In4AlN3P2 (R3m)

The starting structure is that of InN (F-43m), with 2/5 of the N replaced by P and 1/5 of the In replaced by Al in one ordered arrangement.

How was it computed?
PBE: plane-wave DFT (VASP), gave the structure
PET-OMat-S: machine-learned potential, relaxed for itself

Computing times, on virtual CPUs of a shared server
Method | k-points | Work | Runs | Total CPU time
PBE (VASP) | 9×9×9 | 4 cells of 10 atoms, relaxed | 22 | 3.7 h
LAK (VASP) | 9×9×9 | 2 cells of 10 atoms, fixed geometry | 16 | 5.3 h
PET-OMat-S | n/a | 4 cells of 10 atoms, relaxed, some with phonons and elastic constants | 192 | 3.4 min
This crystal was computed as one of a series. A total includes any relaxation, mostly from another method's geometry, and further runs for band edges, spin states, other properties or references, whose cells and meshes can differ.

The density of states is a broadened average over interpolated bands, and can be 20% or more from the value at the Fermi level itself. The formation energy's elemental references include orthorhombic P.

Where are the atoms?
data_In4AlN3P2
_symmetry_space_group_name_H-M 'R3m'
_symmetry_Int_Tables_number 160
_cell_length_a 3.708
_cell_length_b 3.708
_cell_length_c 46.819
_cell_angle_alpha 90
_cell_angle_beta 90
_cell_angle_gamma 120
loop_
_atom_site_label
_atom_site_fract_x
_atom_site_fract_y
_atom_site_fract_z
N1 0 0 0.0456
N2 0 0 0.4401
N3 0 0 0.6619
Al1 0 0 0.0057
P1 0 0 0.8428
P2 0 0 0.2557
In1 0 0 0.3933
In2 0 0 0.7875
In3 0 0 0.202
In4 0 0 0.6152

What does the calculation predict?
Property | PBE | PET-OMat-S
Formation energy (eV/atom) | −0.031 | −0.067
Volume per atom (Å³) | 18.58 | 18.55
Bulk modulus (GPa) | n/a | 88
Density of states at E_F (states/eV per atom) | 0.07 | n/a

It has no band gap in PBE.

What is known of its stability?
At 0 K, PET-OMat-S finds a vibration that is very soft or unstable.